Relaxed structures: Cs2HgF5

One point defect at a time was put into Cs2HgF5: F vacancy (6-fold site); F vacancy (5-fold site). The perfect cell has 32 atoms. Its lattice was held, and the atoms relaxed.

Cs2HgF5 (P4/mmm), relaxed in PBEsol (our DFT code):
{"group": "P4/mmm", "cell": {"a": 6.387, "c": 4.531}, "sites": [["Cs", "2e", 0, 0.5, 0.5], ["F", "1b", 0, 0, 0.5], ["F", "4j", 0.2336, 0.2336, 0], ["Hg", "1a", 0, 0, 0]]}

Cs2HgF5 (P4/mmm), relaxed in r2SCAN+SOC (our DFT code):
{"group": "P4/mmm", "cell": {"a": 6.372, "c": 4.6}, "sites": [["Cs", "2e", 0, 0.5, 0.5], ["F", "1b", 0, 0, 0.5], ["F", "4j", 0.2329, 0.2329, 0], ["Hg", "1a", 0, 0, 0]]}

Cs2HgF5 (P4/mmm), relaxed in LDA (CP2K):
{"group": "P4/mmm", "cell": {"a": 6.172, "c": 4.45}, "sites": [["Cs", "2e", 0, 0.5, 0.5], ["F", "1b", 0, 0, 0.5], ["F", "4j", 0.2408, 0.2408, 0], ["Hg", "1a", 0, 0, 0]]}

A neutral F vacancy (6-fold site) in Cs2HgF5 (P4/mmm), 32-atom cell, relaxed in r2SCAN (our DFT code):
{"group": "I4/mmm", "cell": {"a": 12.752, "c": 9.185}, "sites": [["Cs", "8i", 0, 0.2582, 0], ["Cs", "8j", 0, 0.2493, 0.5], ["F", "2b", 0, 0, 0.5], ["F", "4c", 0, 0.5, 0], ["F", "16k", 0.1175, 0.3825, 0.25], ["F", "16m", 0.1168, 0.1168, 0.2294], ["Hg", "4d", 0, 0.5, 0.25], ["Hg", "4e", 0, 0, 0.2424]]}

A neutral F vacancy (6-fold site) in Cs2HgF5 (P4/mmm), 32-atom cell, relaxed in PBEsol (our DFT code):
{"group": "I4/mmm", "cell": {"a": 12.774, "c": 9.062}, "sites": [["Cs", "8i", 0, 0.2588, 0], ["Cs", "8j", 0, 0.2493, 0.5], ["F", "2b", 0, 0, 0.5], ["F", "4c", 0, 0.5, 0], ["F", "16k", 0.1178, 0.3822, 0.25], ["F", "16m", 0.1164, 0.1164, 0.2262], ["Hg", "4d", 0, 0.5, 0.25], ["Hg", "4e", 0, 0, 0.2396]]}

A neutral F vacancy (6-fold site) in Cs2HgF5 (P4/mmm), 32-atom cell, relaxed in r2SCAN+SOC (our DFT code):
{"group": "I4/mmm", "cell": {"a": 12.745, "c": 9.2}, "sites": [["Cs", "8i", 0, 0.2582, 0], ["Cs", "8j", 0, 0.2495, 0.5], ["F", "2b", 0, 0, 0.5], ["F", "4c", 0, 0.5, 0], ["F", "16k", 0.1173, 0.3827, 0.25], ["F", "16m", 0.1167, 0.1167, 0.2296], ["Hg", "4d", 0, 0.5, 0.25], ["Hg", "4e", 0, 0, 0.2427]]}

A neutral F vacancy (6-fold site) in Cs2HgF5 (P4/mmm), 32-atom cell, relaxed in LDA (CP2K):
{"group": "I4/mmm", "cell": {"a": 12.344, "c": 8.9}, "sites": [["Cs", "8i", 0, 0.2573, 0], ["Cs", "8j", 0, 0.2473, 0.5], ["F", "2b", 0, 0, 0.5], ["F", "4c", 0, 0.5, 0], ["F", "16k", 0.1211, 0.3789, 0.25], ["F", "16m", 0.1201, 0.1201, 0.2289], ["Hg", "4d", 0, 0.5, 0.25], ["Hg", "4e", 0, 0, 0.2383]]}

A neutral F vacancy (5-fold site) in Cs2HgF5 (P4/mmm), 32-atom cell, relaxed in r2SCAN (our DFT code):
{"group": "Fmm2", "cell": {"a": 9.185, "b": 18.034, "c": 18.034}, "sites": [["Cs", "16e", 0.2381, 0.1309, 0.3771], ["Cs", "16e", 0.2422, 0.1226, 0.1272], ["F", "4a", 0, 0, 0.1261], ["F", "4a", 0, 0, 0.3827], ["F", "4a", 0, 0, 0.6158], ["F", "8b", 0.25, 0.25, 0.2505], ["F", "8c", 0, 0.1154, 0.9889], ["F", "8c", 0, 0.1171, 0.5003], ["F", "8c", 0, 0.1268, 0.7545], ["F", "8c", 0, 0.1376, 0.2513], ["F", "8c", 0, 0.2443, 0.6338], ["F", "8c", 0, 0.2469, 0.8681], ["F", "8d", 0.2444, 0, 0.9894], ["Hg", "4a", 0, 0, 0.0009], ["Hg", "4a", 0, 0, 0.4994], ["Hg", "8c", 0, 0.2446, 0.7507]]}

A neutral F vacancy (5-fold site) in Cs2HgF5 (P4/mmm), 32-atom cell, relaxed in PBEsol (our DFT code):
{"group": "Fmm2", "cell": {"a": 9.062, "b": 18.065, "c": 18.065}, "sites": [["Cs", "16e", 0.2371, 0.1313, 0.6228], ["Cs", "16e", 0.243, 0.1224, 0.8717], ["F", "4a", 0, 0, 0.3853], ["F", "4a", 0, 0, 0.6184], ["F", "4a", 0, 0, 0.8742], ["F", "8b", 0.25, 0.25, 0.2491], ["F", "8c", 0, 0.1148, 0.011], ["F", "8c", 0, 0.1171, 0.5006], ["F", "8c", 0, 0.1268, 0.2449], ["F", "8c", 0, 0.137, 0.7486], ["F", "8c", 0, 0.2444, 0.3662], ["F", "8c", 0, 0.2476, 0.1311], ["F", "8d", 0.2438, 0, 0.0127], ["Hg", "4a", 0, 0, 0.5017], ["Hg", "4a", 0, 0, 0.999], ["Hg", "8c", 0, 0.2448, 0.249]]}

A neutral F vacancy (5-fold site) in Cs2HgF5 (P4/mmm), 32-atom cell, relaxed in r2SCAN+SOC (our DFT code):
{"group": "Fmm2", "cell": {"a": 9.2, "b": 18.024, "c": 18.024}, "sites": [["Cs", "16e", 0.238, 0.1308, 0.6229], ["Cs", "16e", 0.2421, 0.1226, 0.8728], ["F", "4a", 0, 0, 0.3844], ["F", "4a", 0, 0, 0.6171], ["F", "4a", 0, 0, 0.8741], ["F", "8b", 0.25, 0.25, 0.2495], ["F", "8c", 0, 0.1151, 0.0114], ["F", "8c", 0, 0.117, 0.4997], ["F", "8c", 0, 0.127, 0.2454], ["F", "8c", 0, 0.138, 0.7487], ["F", "8c", 0, 0.2443, 0.3659], ["F", "8c", 0, 0.2469, 0.1322], ["F", "8d", 0.2446, 0, 0.0103], ["Hg", "4a", 0, 0, 0.5006], ["Hg", "4a", 0, 0, 0.9993], ["Hg", "8c", 0, 0.2445, 0.2493]]}

A neutral F vacancy (5-fold site) in Cs2HgF5 (P4/mmm), 32-atom cell, relaxed in LDA (CP2K):
{"group": "Fmm2", "cell": {"a": 8.9, "b": 17.457, "c": 17.457}, "sites": [["Cs", "16e", 0.2373, 0.1307, 0.623], ["Cs", "16e", 0.2435, 0.1227, 0.8733], ["F", "4a", 0, 0, 0.3794], ["F", "4a", 0, 0, 0.6202], ["F", "4a", 0, 0, 0.8715], ["F", "8b", 0.25, 0.25, 0.2503], ["F", "8c", 0, 0.1184, 0.0112], ["F", "8c", 0, 0.1209, 0.4985], ["F", "8c", 0, 0.123, 0.2464], ["F", "8c", 0, 0.1343, 0.7486], ["F", "8c", 0, 0.245, 0.3708], ["F", "8c", 0, 0.2465, 0.1285], ["F", "8d", 0.2456, 0, 0.0102], ["Hg", "4a", 0, 0, 0.4995], ["Hg", "4a", 0, 0, 0.9988], ["Hg", "8c", 0, 0.2443, 0.25]]}
